Relaxed structures: SiC

The amount of B in strained SiC was varied, by putting it in place of one C atom in cells of 32, 16 and 8 atoms. In each cell the atoms and the lattice normal to the strained plane relaxed.

B substituting for C in SiC (I-4m2), under +0.5% of biaxial strain in the (001) plane, 6.25% B, spin-polarized, relaxed in PBE (GPAW):
{"group": "I-42m", "cell": {"a": 8.803, "c": 8.822}, "sites": [["B", "2a", 0, 0, 0], ["C", "2b", 0, 0, 0.5], ["C", "4c", 0, 0.5, 0], ["C", "8i", 0.2482, 0.2482, 0.4999], ["C", "16j", 0.0001, 0.2518, 0.7481], ["Si", "8i", 0.1242, 0.1242, 0.6253], ["Si", "8i", 0.1278, 0.1278, 0.1279], ["Si", "16j", 0.1242, 0.3747, 0.8758]]}

B substituting for C in SiC (I-4m2), under +0.5% of biaxial strain in the (001) plane, 12.5% B, spin-polarized, relaxed in PBE (GPAW):
{"group": "I-4m2", "cell": {"a": 6.224, "c": 8.91}, "sites": [["B", "2a", 0, 0, 0], ["C", "2b", 0, 0, 0.5], ["C", "4f", 0, 0.5, 0.0001], ["C", "8h", 0.2496, 0.2504, 0.25], ["Si", "8i", 0, 0.25, 0.3753], ["Si", "8i", 0, 0.2536, 0.8722]]}

B substituting for C in SiC (I-4m2), under +0.5% of biaxial strain in the (001) plane, 25% B, relaxed in PBE (GPAW):
{"group": "I-42m", "cell": {"a": 4.401, "c": 9.138}, "sites": [["B", "2a", 0, 0, 0], ["C", "2b", 0, 0, 0.5], ["C", "4d", 0, 0.5, 0.25], ["Si", "8i", 0.2447, 0.2447, 0.3716]]}
